Crystal record: MoCr5AlGa (Pmm2)

This crystal was modelled from MoCr5Ga2 (P-4m2) by making a 1 + 1 superlattice of Ga and Al (001) planes.

Method
Structure relaxed by r2SCAN in the program VASP. Relaxed separately: PBEsol (VASP) and the machine-learned potential MACE-MPA-0.

Computing times, on virtual CPUs of a shared Intel Xeon server
Method | k-points | One run
r2SCAN (VASP) | 8×8×8 | not given
r2SCAN (GPAW) | 8×8×8 | 5.4 min on 8 CPUs
PBEsol (VASP) | 8×8×8 | not given
LAK (VASP) | 8×8×8 | not given
TM (VASP) | 8×8×8 | not given
MACE-MPA-0 | n/a | under 1 s on 1 CPU
One run is the wall time to compute the 8-atom cell from scratch, at fixed geometry with those k-points, plus any analysis of its bands, orbitals and charges, which differs between methods.

The properties listed below are for a state with no moment on Cr. The density of states is a broadened average over interpolated bands, and can be 20% or more from the value at the Fermi level itself. The k-mesh alone can make changes of about 3% in the density of states, so its trend here is hardly resolved.

Properties
Method | Formation energy (eV/atom) | Volume per atom (Å³) | Bulk modulus (GPa) | Density of states within 0.4 eV of E_F (states/eV per atom)
r2SCAN | 0.115 | 12.40 | n/a | 0.64
PBEsol | −0.071 | 12.28 | n/a | 0.66
MACE-MPA-0 | −0.025 | 12.81 | 180 | n/a

It has no band gap in r2SCAN, and the states at the Fermi level are mainly Cr d.

Stability
At 0 K, MACE-MPA-0 finds no imaginary vibration in a supercell of 64 atoms. In r2SCAN it is unstable against its elements.

Structure
data_MoCr5AlGa
_symmetry_space_group_name_H-M 'Pmm2'
_symmetry_Int_Tables_number 25
_cell_length_a 4.615
_cell_length_b 4.618
_cell_length_c 4.655
_cell_angle_alpha 90
_cell_angle_beta 90
_cell_angle_gamma 90
loop_
_atom_site_label
_atom_site_fract_x
_atom_site_fract_y
_atom_site_fract_z
Cr1 0 0 0.4999
Cr2 0.5 0.2542 0.7559
Cr3 0.2571 0.5 0.2441
Al1 0.5 0 0.2645
Ga1 0 0.5 0.7347
Mo1 0 0 0.0008